Relaxed structures: PbFCl

A uniaxial stress strained PbFCl along [001]. Positive strain is tensile. The atoms and the rest of the lattice relaxed, so that the only stress is the imposed one.

PbFCl (P4/nmm), -1.5% uniaxial strain along [001], relaxed in PBEsol:
{"group": "P4/nmm", "origin": 2, "cell": {"a": 4.09, "c": 7.085}, "sites": [["Cl", "2c", 0.25, 0.25, 0.3527], ["F", "2a", 0.25, 0.75, 0], ["Pb", "2c", 0.25, 0.25, 0.7919]]}

PbFCl (P4/nmm), -3% uniaxial strain along [001], relaxed in PBEsol:
{"group": "P4/nmm", "origin": 2, "cell": {"a": 4.113, "c": 6.978}, "sites": [["Cl", "2c", 0.25, 0.25, 0.352], ["F", "2a", 0.25, 0.75, 0], ["Pb", "2c", 0.25, 0.25, 0.7914]]}

PbFCl (P4/nmm), -4.5% uniaxial strain along [001], relaxed in PBEsol:
{"group": "P4/nmm", "origin": 2, "cell": {"a": 4.139, "c": 6.87}, "sites": [["Cl", "2c", 0.25, 0.25, 0.351], ["F", "2a", 0.25, 0.75, 0], ["Pb", "2c", 0.25, 0.25, 0.7913]]}

PbFCl (P4/nmm), -4.5% uniaxial strain along [001], other dimensions held, relaxed in PBEsol:
{"group": "P4/nmm", "origin": 2, "cell": {"a": 4.068, "c": 6.87}, "sites": [["Cl", "2c", 0.25, 0.25, 0.3522], ["F", "2a", 0.25, 0.75, 0], ["Pb", "2c", 0.25, 0.25, 0.7893]]}
